Relaxed structures: Ga6AsSb5

In Ga6AsSb5, one Ga atom in 12 (site 4 of 4) was replaced by Al, Si or Pb. All runs used one cell of 24 atoms, in which the atoms and the lattice relaxed.

Ga6AsSb5 (R3), relaxed in r2SCAN+rVV10:
{"group": "R3", "cell": {"a": 7.354, "c": 21.03}, "sites": [["As", "3a", 0, 0, 0.7911], ["Ga", "3a", 0, 0, 0.0032], ["Ga", "3a", 0, 0, 0.3302], ["Ga", "3a", 0, 0, 0.6721], ["Ga", "9b", 0.0192, 0.3482, 0.4986], ["Sb", "3a", 0, 0, 0.1278], ["Sb", "3a", 0, 0, 0.4557], ["Sb", "9b", 0.0052, 0.334, 0.6247]]}

Al substituting for Ga (site 4 of 4) in Ga6AsSb5 (R3), 1 in 12, relaxed in r2SCAN:
24
Lattice="-3.6972 6.4037 0 3.6972 6.4037 0 0 -4.2691 -14.0884" pbc="T T T"
Al 0 4.269 -14.028
Sb -1.259 2.098 -13.198
Sb 2.51 4.265 -13.198
Sb -1.251 6.445 -13.198
Ga -1.359 2.106 -10.533
Ga 2.553 4.174 -10.533
Ga -1.194 6.527 -10.533
Sb 0 4.269 -9.741
As 0 8.538 -9.671
Sb 0 0 -9.632
Ga 0 8.538 -7.154
Ga 0 4.269 -7.109
Ga 0 0 -6.982
Sb -1.243 2.166 -6.16
Sb 2.443 4.244 -6.16
Sb -1.199 6.397 -6.16
Ga -1.19 2.255 -3.496
Ga 2.339 4.246 -3.496
Ga -1.149 6.306 -3.496
Sb 0 0 -2.693
As 0 4.269 -2.631
Sb 0 8.538 -2.603
Ga 0 0 -0.06
Ga 0 4.269 -0.111

Al substituting for Ga (site 4 of 4) in Ga6AsSb5 (R3), 1 in 12, relaxed in PBEsol:
24
Lattice="-3.686 6.3844 0 3.686 6.3844 0 0 -4.2563 -14.0306" pbc="T T T"
Al 0 4.256 -13.959
Sb -1.258 2.086 -13.142
Sb 2.508 4.252 -13.142
Sb -1.251 6.43 -13.142
Ga -1.356 2.096 -10.488
Ga 2.549 4.162 -10.488
Ga -1.193 6.511 -10.488
Sb 0 4.256 -9.715
Sb 0 0 -9.587
As 0 8.513 -9.63
Ga 0 4.256 -7.091
Ga 0 8.513 -7.124
Ga 0 0 -6.944
Sb -1.241 2.163 -6.134
Sb 2.433 4.228 -6.134
Sb -1.192 6.377 -6.134
Ga -1.189 2.251 -3.479
Ga 2.331 4.23 -3.479
Ga -1.142 6.288 -3.479
Sb 0 0 -2.695
As 0 4.256 -2.619
Sb 0 8.513 -2.588
Ga 0 0 -0.07
Ga 0 4.256 -0.113

Al substituting for Ga (site 4 of 4) in Ga6AsSb5 (R3), 1 in 12, relaxed in r2SCAN+rVV10:
24
Lattice="-3.6803 6.3745 0 3.6803 6.3745 0 0 -4.2496 -14.0313" pbc="T T T"
Al 0 4.25 -13.967
Sb -1.254 2.085 -13.142
Sb 2.502 4.246 -13.142
Sb -1.248 6.418 -13.142
Ga -1.354 2.094 -10.49
Ga 2.544 4.155 -10.49
Ga -1.19 6.5 -10.49
Sb 0 4.25 -9.706
Sb 0 0 -9.589
As 0 8.499 -9.63
Ga 0 4.25 -7.086
Ga 0 8.499 -7.126
Ga 0 0 -6.95
Sb -1.239 2.158 -6.134
Sb 2.431 4.223 -6.134
Sb -1.192 6.368 -6.134
Ga -1.185 2.247 -3.482
Ga 2.327 4.225 -3.482
Ga -1.142 6.277 -3.482
Sb 0 0 -2.687
As 0 4.25 -2.619
Sb 0 8.499 -2.591
Ga 0 0 -0.064
Ga 0 4.25 -0.113

Si substituting for Ga (site 4 of 4) in Ga6AsSb5 (R3), 1 in 12, relaxed in r2SCAN:
24
Lattice="-3.7072 6.4211 0 3.7072 6.4211 0 0 -4.2807 -14.0072" pbc="T T T"
Si 0 4.281 -13.95
Sb -1.239 2.136 -13.136
Sb 2.476 4.28 -13.136
Sb -1.238 6.426 -13.136
Ga -1.35 2.133 -10.452
Ga 2.535 4.185 -10.452
Ga -1.185 6.524 -10.452
Sb 0 4.281 -9.661
As 0 8.561 -9.654
Sb 0 0 -9.606
Ga 0 8.561 -7.135
Ga 0 4.281 -7.024
Ga 0 0 -6.942
Sb -1.262 2.165 -6.119
Sb 2.463 4.245 -6.119
Sb -1.201 6.432 -6.119
Ga -1.185 2.258 -3.453
Ga 2.345 4.266 -3.453
Ga -1.159 6.319 -3.453
Sb 0 0 -2.696
As 0 4.281 -2.641
Sb 0 8.561 -2.552
Ga 0 4.281 -0.155
Ga 0 0 -0.084

Si substituting for Ga (site 4 of 4) in Ga6AsSb5 (R3), 1 in 12, relaxed in PBEsol:
24
Lattice="-3.6954 6.4007 0 3.6954 6.4007 0 0 -4.2671 -13.9323" pbc="T T T"
Si 0 4.267 -13.862
Sb -1.236 2.125 -13.066
Sb 2.473 4.267 -13.066
Sb -1.237 6.409 -13.066
Ga -1.345 2.123 -10.394
Ga 2.529 4.174 -10.394
Ga -1.184 6.504 -10.394
Sb 0 0 -9.55
Sb 0 4.267 -9.618
As 0 8.534 -9.608
Ga 0 8.534 -7.102
Ga 0 4.267 -6.989
Ga 0 0 -6.893
Sb -1.262 2.16 -6.087
Sb 2.456 4.228 -6.087
Sb -1.194 6.414 -6.087
Ga -1.186 2.252 -3.431
Ga 2.338 4.247 -3.431
Ga -1.152 6.302 -3.431
Sb 0 0 -2.697
As 0 4.267 -2.63
Sb 0 8.534 -2.531
Ga 0 4.267 -0.155
Ga 0 0 -0.092

Si substituting for Ga (site 4 of 4) in Ga6AsSb5 (R3), 1 in 12, relaxed in r2SCAN+rVV10:
24
Lattice="-3.6909 6.3928 0 3.6909 6.3928 0 0 -4.2619 -13.9392" pbc="T T T"
Si 0 4.262 -13.876
Sb -1.235 2.122 -13.071
Sb 2.47 4.262 -13.071
Sb -1.235 6.401 -13.071
Ga -1.345 2.121 -10.402
Ga 2.527 4.167 -10.402
Ga -1.181 6.497 -10.402
Sb 0 0 -9.556
Sb 0 4.262 -9.62
As 0 8.524 -9.608
Ga 0 8.524 -7.104
Ga 0 4.262 -6.994
Ga 0 0 -6.903
Sb -1.259 2.157 -6.089
Sb 2.453 4.225 -6.089
Sb -1.194 6.404 -6.089
Ga -1.182 2.25 -3.435
Ga 2.334 4.244 -3.435
Ga -1.152 6.292 -3.435
Sb 0 0 -2.689
As 0 4.262 -2.628
Sb 0 8.524 -2.537
Ga 0 4.262 -0.155
Ga 0 0 -0.087

Pb substituting for Ga (site 4 of 4) in Ga6AsSb5 (R3), 1 in 12, relaxed in r2SCAN:
24
Lattice="-3.7447 6.486 0 3.7447 6.486 0 0 -4.324 -14.1472" pbc="T T T"
Pb 0 4.324 -13.969
Sb -0.929 -2.169 -13.18
Sb 2.343 0.28 -13.18
Sb -1.414 1.889 -13.18
Ga -1.402 2.098 -10.516
Ga 2.628 4.223 -10.516
Ga -1.226 6.651 -10.516
Sb 0 4.324 -9.862
As 0 8.648 -9.652
Sb 0 0 -9.637
Ga 0 4.324 -7.203
Ga 0 8.648 -7.132
Ga 0 0 -6.991
Sb -1.24 2.206 -6.214
Sb 2.454 4.309 -6.214
Sb -1.214 6.457 -6.214
Ga -1.189 2.29 -3.542
Ga 2.356 4.311 -3.542
Ga -1.167 6.371 -3.542
Sb 0 0 -2.759
Sb 0 8.648 -2.763
As 0 4.324 -2.673
Ga 0 4.324 -0.165
Ga 0 0 -0.133

Pb substituting for Ga (site 4 of 4) in Ga6AsSb5 (R3), 1 in 12, relaxed in PBEsol:
24
Lattice="-3.7302 6.4609 0 3.7302 6.4609 0 0 -4.3073 -14.0762" pbc="T T T"
Pb 0 4.307 -13.87
Sb -0.918 -2.163 -13.112
Sb 2.332 0.286 -13.112
Sb -1.414 1.877 -13.112
Ga -1.397 2.089 -10.459
Ga 2.62 4.206 -10.459
Ga -1.223 6.627 -10.459
Sb 0 4.307 -9.832
Sb 0 0 -9.583
As 0 8.615 -9.6
Ga 0 4.307 -7.181
Ga 0 8.615 -7.092
Ga 0 0 -6.942
Sb -1.237 2.202 -6.185
Sb 2.442 4.289 -6.185
Sb -1.205 6.431 -6.185
Ga -1.191 2.285 -3.523
Ga 2.347 4.287 -3.523
Ga -1.156 6.35 -3.523
Sb 0 0 -2.771
As 0 4.307 -2.664
Sb 0 8.615 -2.727
Ga 0 0 -0.155
Ga 0 4.307 -0.172

Pb substituting for Ga (site 4 of 4) in Ga6AsSb5 (R3), 1 in 12, relaxed in r2SCAN+rVV10:
24
Lattice="-3.7261 6.4537 0 3.7261 6.4537 0 0 -4.3025 -14.0796" pbc="T T T"
Pb 0 4.302 -13.873
Sb -0.911 -2.159 -13.118
Sb 2.325 0.29 -13.118
Sb -1.414 1.869 -13.118
Ga -1.397 2.084 -10.469
Ga 2.62 4.202 -10.469
Ga -1.223 6.622 -10.469
Sb 0 4.302 -9.829
Sb 0 0 -9.586
As 0 8.605 -9.604
Ga 0 4.302 -7.18
Ga 0 8.605 -7.098
Ga 0 0 -6.95
Sb -1.235 2.198 -6.184
Sb 2.44 4.285 -6.184
Sb -1.205 6.424 -6.184
Ga -1.189 2.282 -3.524
Ga 2.344 4.284 -3.524
Ga -1.156 6.342 -3.524
Sb 0 0 -2.758
As 0 4.302 -2.662
Sb 0 8.605 -2.727
Ga 0 4.302 -0.173
Ga 0 0 -0.147
